CuRh3Al4 (Im-3m)

CuRh3Al4 was built from RhAl (Pm-3m) by replacing 25% of the Rh by Cu in an ordered pattern.

Our DFT code relaxed the cell in r2SCAN, with our DFT code's soft PAW datasets, plane waves to 500 eV, Gaussian smearing of 0.1 eV. That geometry also served for RPA@r2SCAN (VASP). A copy was also relaxed with the hybrid HSE06 (our DFT code) and PBEsol (our DFT code).

Computing times, on virtual CPUs of a shared AMD EPYC server
Method | k-points | One run
r2SCAN (our DFT code) | 10×10×10 | 33 s on 1 CPU
PBEsol (our DFT code) | 10×10×10 | 16 s on 1 CPU
r2SCAN+rVV10 (VASP) | 10×10×10 | not given
r2SCAN-L (VASP) | 10×10×10 | not given
HSE06 (our DFT code) | 8×8×8 | 30 s on 6 CPUs
HISS (our DFT code) | 8×8×8 | 29 s on 6 CPUs
RPA@r2SCAN (VASP) | n/a | not given
One run is the wall time to compute the 8-atom cell from scratch, at fixed geometry with those k-points, plus any analysis of its bands, orbitals and charges, which differs between methods. The RPA's time for a cell covers about twenty starts of its program, on the primitive cell and several k-meshes, which count as one run.

The RPA's numerical error is about 5 meV per atom in a crystal with a clear gap and 15 in one without, or at times three times that, so it doesn't resolve smaller differences. HSE06 tends to make a metal's bands too wide and its moments too large, so a GGA is often nearer to measurement. The density of states is a broadened average over interpolated bands, and can be 20% or more from the value at the Fermi level itself.

Property | Method and value
Formation energy (eV/atom) | r2SCAN gives −0.915, HSE06 gives −1.044, PBEsol gives −0.855, RPA@r2SCAN gives −0.855
Volume per atom (Å³) | r2SCAN gives 13.19, HSE06 gives 13.14, PBEsol gives 13.12
Bulk modulus (GPa) | PBEsol gives 191
Density of states within 0.4 eV of E_F (states/eV per atom) | r2SCAN gives 0.41, HSE06 gives 0.34, PBEsol gives 0.43
Shear modulus (GPa) | PBEsol gives 46

It has no band gap in r2SCAN, and the states at the Fermi level are mainly Rh d and Al p. It has none in HSE06 or HISS either. The machine-learned potential PET-OMat-S disagrees on the shear modulus, giving 64 GPa.

At 0 K, r2SCAN finds no imaginary vibration at the zone centre, though HSE06 finds it unstable against strain.

{"space_group": "Im-3m (No. 229)", "abc_angstrom": [5.954, 5.954, 5.954], "angles": [90, 90, 90], "sites": [["Al", "8c", 0.25, 0.25, 0.25], ["Cu", "2a", 0, 0, 0], ["Rh", "6b", 0, 0, 0.5]]}